Relaxed structures: Ge3Si7

In Ge3Si7, one Ge atom in 9 (site 3 of 3) was replaced by Sb or Bi. All runs used one cell of 30 atoms, in which the atoms and the lattice relaxed.

Ge3Si7 (P1), relaxed in r2SCAN (VASP):
30
Lattice="-1.4983 3.8898 5.2939 1.497 7.7776 -5.2928 -8.612 -1.9441 -5.2936" pbc="T T T"
Si -5.64 5.834 -8.704
Si -4.158 5.833 -6.877
Si -4.503 3.889 -5.586
Si -4.504 7.778 -5.586
Ge -6.757 0 -4.758
Ge -6.757 3.889 -4.758
Ge -6.758 7.778 -4.757
Si -0.694 7.778 -4.506
Ge -2.97 3.889 -3.745
Ge -2.971 7.778 -3.745
Si -7.137 1.945 -3.411
Si -7.138 5.834 -3.411
Si 0.745 3.889 -2.639
Si 0.745 7.778 -2.638
Ge -3.38 1.945 -2.349
Ge -3.381 5.834 -2.348
Ge -3.381 9.723 -2.348
Si -5.656 1.945 -1.584
Si -5.656 5.834 -1.584
Si 0.359 5.834 -1.348
Si 0.359 9.723 -1.347
Si -1.839 1.945 -0.509
Si -1.84 5.834 -0.508
Si -1.84 9.723 -0.508
Si -6.001 3.89 -0.292
Si -2.191 3.89 0.787
Si -2.192 7.779 0.787
Ge -4.468 3.889 1.548
Si -0.753 3.89 2.655
Si -1.139 5.835 3.946

Ge3Si7 (P1), relaxed in LDA (CP2K):
30
Lattice="-1.4824 3.8494 5.2378 1.4805 7.6959 -5.2362 -8.5208 -1.9235 -5.2378" pbc="T T T"
Si -5.578 5.772 -8.615
Si -4.11 5.772 -6.805
Si -4.455 3.848 -5.523
Si -4.455 7.697 -5.523
Ge -6.684 0 -4.707
Ge -6.684 3.848 -4.707
Ge -6.685 7.697 -4.706
Si -0.693 7.697 -4.457
Ge -2.942 3.848 -3.7
Ge -2.943 7.697 -3.699
Si -7.059 1.925 -3.378
Si -7.06 5.773 -3.377
Si 0.737 3.848 -2.611
Si 0.737 7.696 -2.611
Ge -3.343 1.925 -2.33
Ge -3.343 5.773 -2.329
Ge -3.344 9.622 -2.329
Si -5.591 1.925 -1.568
Si -5.592 5.773 -1.568
Si 0.357 5.773 -1.33
Si 0.356 9.621 -1.33
Si -1.824 1.925 -0.506
Si -1.825 5.773 -0.506
Si -1.826 9.622 -0.505
Si -5.936 3.849 -0.286
Si -2.174 3.849 0.779
Si -2.175 7.698 0.78
Ge -4.424 3.849 1.538
Si -0.744 3.849 2.626
Si -1.125 5.774 3.907

Sb substituting for Ge (site 3 of 3) in Ge3Si7 (P1), 1 in 9, relaxed in r2SCAN (VASP):
30
Lattice="-1.503 3.8853 5.3065 1.4959 7.826 -5.3493 -8.647 -1.9273 -5.3191" pbc="T T T"
Si -5.696 6.031 -8.684
Si -4.154 5.862 -6.929
Si -4.357 7.85 -5.703
Si -4.521 3.929 -5.629
Ge -6.782 0.043 -4.809
Ge -6.787 3.891 -4.813
Sb -6.791 7.812 -4.814
Si -0.696 7.828 -4.572
Ge -2.979 3.916 -3.787
Ge -2.954 7.811 -3.772
Si -7.17 1.968 -3.434
Si -7.202 5.731 -3.34
Si 0.704 3.903 -2.651
Si 0.711 7.798 -2.689
Ge -3.379 1.972 -2.375
Ge -3.395 5.863 -2.379
Ge -3.394 9.774 -2.407
Si -5.66 1.987 -1.628
Si -5.662 5.852 -1.58
Si 0.24 9.787 -1.521
Si 0.34 1.957 -1.36
Si 0.349 5.864 -1.373
Si -1.856 1.952 -0.513
Si -1.854 5.858 -0.533
Si -1.891 9.756 -0.54
Si -6.013 3.906 -0.303
Si -2.205 3.912 0.759
Si -2.202 7.806 0.757
Ge -4.48 3.895 1.54
Si -0.764 3.924 2.62

Sb substituting for Ge (site 3 of 3) in Ge3Si7 (P1), 1 in 9, relaxed in PBE (GPAW):
30
Lattice="-1.517 3.9185 5.3551 1.5091 7.8932 -5.3987 -8.7255 -1.9431 -5.3678" pbc="T T T"
Si -5.753 6.076 -8.763
Si -4.201 5.911 -6.994
Si -4.408 7.917 -5.76
Si -4.562 3.963 -5.687
Ge -6.848 0.045 -4.854
Ge -6.852 3.924 -4.858
Sb -6.857 7.878 -4.857
Si -0.692 7.896 -4.615
Ge -3.001 3.949 -3.827
Ge -2.978 7.878 -3.812
Si -7.242 1.986 -3.458
Si -7.272 5.786 -3.367
Si 0.709 3.937 -2.675
Si 0.716 7.864 -2.712
Ge -3.412 1.989 -2.391
Ge -3.426 5.914 -2.397
Ge -3.426 9.861 -2.424
Si -5.721 2.004 -1.642
Si -5.721 5.904 -1.596
Si 0.245 9.871 -1.535
Si 0.341 1.975 -1.38
Si 0.348 5.914 -1.392
Si -1.865 1.969 -0.514
Si -1.865 5.908 -0.533
Si -1.9 9.84 -0.539
Si -6.069 3.941 -0.313
Si -2.213 3.945 0.766
Si -2.211 7.873 0.763
Ge -4.515 3.931 1.548
Si -0.772 3.957 2.648

Sb substituting for Ge (site 3 of 3) in Ge3Si7 (P1), 1 in 9, relaxed in LDA (CP2K):
30
Lattice="-1.4855 3.8427 5.2476 1.4788 7.744 -5.2926 -8.5541 -1.9058 -5.2626" pbc="T T T"
Si -5.633 5.972 -8.595
Si -4.105 5.799 -6.857
Si -4.471 3.888 -5.565
Si -4.308 7.768 -5.64
Ge -6.707 0.045 -4.76
Ge -6.711 3.848 -4.764
Sb -6.718 7.728 -4.765
Si -0.696 7.746 -4.524
Ge -2.95 3.875 -3.742
Ge -2.926 7.728 -3.727
Si -7.089 1.947 -3.402
Si -7.122 5.667 -3.307
Si 0.703 7.713 -2.662
Si 0.694 3.862 -2.624
Ge -3.341 1.953 -2.355
Ge -3.354 5.801 -2.362
Ge -3.355 9.673 -2.389
Si -5.594 1.968 -1.613
Si -5.593 5.79 -1.566
Si 0.237 9.684 -1.507
Si 0.347 5.801 -1.356
Si 0.337 1.937 -1.343
Si -1.841 1.931 -0.51
Si -1.839 5.795 -0.532
Si -1.876 9.651 -0.538
Si -5.945 3.865 -0.298
Si -2.184 7.722 0.747
Si -2.188 3.87 0.751
Ge -4.434 3.855 1.527
Si -0.753 3.884 2.589

Bi substituting for Ge (site 3 of 3) in Ge3Si7 (P1), 1 in 9, relaxed in r2SCAN (VASP):
30
Lattice="-1.5075 3.9006 5.3204 1.5042 7.845 -5.3533 -8.668 -1.9401 -5.3277" pbc="T T T"
Si -5.717 6.084 -8.659
Si -4.153 5.878 -6.936
Si -4.296 7.874 -5.724
Si -4.53 3.938 -5.635
Ge -6.798 0.043 -4.812
Ge -6.802 3.889 -4.813
Bi -6.801 7.822 -4.812
Si -0.689 7.836 -4.578
Ge -2.98 3.931 -3.793
Ge -2.94 7.831 -3.768
Si -7.186 1.968 -3.439
Si -7.232 5.684 -3.292
Si 0.709 7.824 -2.69
Si 0.697 3.904 -2.641
Ge -3.379 1.981 -2.386
Ge -3.405 5.88 -2.382
Ge -3.403 9.789 -2.407
Si -5.66 2 -1.636
Si -5.672 5.86 -1.561
Si 0.198 9.821 -1.567
Si 0.334 1.956 -1.355
Si 0.352 5.882 -1.372
Si -1.864 1.954 -0.51
Si -1.859 5.88 -0.536
Si -1.904 9.784 -0.541
Si -6.024 3.91 -0.288
Si -2.212 3.927 0.756
Si -2.203 7.831 0.763
Ge -4.488 3.903 1.556
Si -0.77 3.946 2.617

Bi substituting for Ge (site 3 of 3) in Ge3Si7 (P1), 1 in 9, relaxed in PBE (GPAW):
30
Lattice="-1.5244 3.9007 5.3794 1.5301 7.8951 -5.4468 -8.7725 -1.9396 -5.3892" pbc="T T T"
Si -5.782 6.125 -8.782
Si -4.206 5.913 -7.049
Si -4.339 7.924 -5.82
Si -4.583 3.971 -5.721
Ge -6.882 0.046 -4.875
Ge -6.883 3.91 -4.886
Bi -6.876 7.855 -4.907
Si -0.673 7.887 -4.654
Ge -3.005 3.953 -3.862
Ge -2.956 7.873 -3.848
Si -7.277 1.981 -3.475
Si -7.319 5.722 -3.34
Si 0.73 7.862 -2.751
Si 0.711 3.929 -2.689
Ge -3.443 9.842 -2.457
Ge -3.42 1.997 -2.414
Ge -3.443 5.916 -2.424
Si -5.733 2.004 -1.663
Si -5.743 5.883 -1.598
Si 0.198 9.869 -1.616
Si 0.335 1.972 -1.381
Si 0.355 5.915 -1.407
Si -1.872 5.902 -0.558
Si -1.916 9.825 -0.576
Si -1.88 1.959 -0.52
Si -6.095 3.926 -0.305
Si -2.225 3.943 0.758
Si -2.212 7.865 0.754
Ge -4.533 3.908 1.558
Si -0.779 3.95 2.639

Bi substituting for Ge (site 3 of 3) in Ge3Si7 (P1), 1 in 9, relaxed in LDA (CP2K):
30
Lattice="-1.4896 3.8527 5.2594 1.4854 7.7596 -5.3002 -8.5759 -1.9137 -5.2716" pbc="T T T"
Si -5.655 6.025 -8.575
Si -4.106 5.812 -6.867
Si -4.252 7.789 -5.664
Si -4.482 3.898 -5.574
Ge -6.724 0.047 -4.766
Ge -6.728 3.847 -4.768
Bi -6.731 7.736 -4.769
Si -0.69 7.752 -4.532
Ge -2.952 3.887 -3.751
Ge -2.914 7.744 -3.727
Si -7.106 1.948 -3.407
Si -7.153 5.622 -3.266
Si 0.7 7.732 -2.667
Si 0.686 3.863 -2.617
Ge -3.342 1.961 -2.365
Ge -3.365 5.815 -2.368
Ge -3.366 9.683 -2.395
Si -5.597 1.979 -1.622
Si -5.603 5.796 -1.552
Si 0.194 9.711 -1.555
Si 0.349 5.816 -1.356
Si 0.331 1.936 -1.338
Si -1.85 1.932 -0.507
Si -1.844 5.812 -0.537
Si -1.892 9.672 -0.543
Si -5.956 3.868 -0.286
Si -2.195 3.883 0.746
Si -2.185 7.741 0.749
Ge -4.442 3.859 1.54
Si -0.759 3.901 2.584
